Hf2VTiN4 (I4/mmm)

This crystal was derived from Hf2ZrTiN4 (I4/mmm; itself made from HfN by substitution) by replacing Zr by V.

The geometry is from PBEsol (420 eV cutoff) under symmetry constraints. Values from the machine-learned potential PET-OMat-S follow a separate relaxation.

Computing times, on virtual CPUs of a shared Intel Xeon (Granite Rapids) server
Method | k-points | One run
PBEsol | 12×12×12 | 2.9 min on 2 CPUs
PET-OMat-S | n/a | under 1 s on 1 CPU
One run is the wall time to compute the 8-atom cell from scratch, at fixed geometry with those k-points, plus any analysis of its bands, orbitals and charges, which differs between methods.

The density of states is a broadened average over interpolated bands, and can be 20% or more from the value at the Fermi level itself. Bulk Hf2VTiN4 was computed with parallel spins. At its relaxed geometry under PBEsol, the lower of two antiparallel starts ends about 20 meV per magnetic atom lower, so the moment, gap and stability given are not the ground state's.

Tetragonal, I4/mmm (No. 139), with a = 4.370 Å, c = 8.679 Å
N 4e (0, 0, 0.250), 4c (0, 1/2, 0)
Ti 2b (0, 0, 1/2)
V 2a (0, 0, 0)
Hf 4d (0, 1/2, 1/4)

Formation energy (eV/atom): PBEsol gives −1.648, PET-OMat-S gives −1.576
Spin moment per atom (μB): PBEsol gives 0.15
Volume per atom (Å³): PBEsol gives 10.36, PET-OMat-S gives 10.67
Bulk modulus (GPa): PBEsol gives 266, PET-OMat-S gives 241
Density of states at E_F (states/eV per atom): PBEsol gives 0.56
Shear modulus (GPa): PBEsol gives 169, PET-OMat-S gives 131
Debye temperature from elasticity (K): PBEsol gives 614, PET-OMat-S gives 545
Highest phonon at Γ (cm⁻¹): PBEsol gives 642, PET-OMat-S gives 618

It has no band gap in PBEsol, and the states at the Fermi level are mainly V d and Ti d.

At 0 K, PBEsol finds no imaginary vibration at the zone centre, though PET-OMat-S finds it unstable, with imaginary vibration at the zone centre (down to 26i cm⁻¹).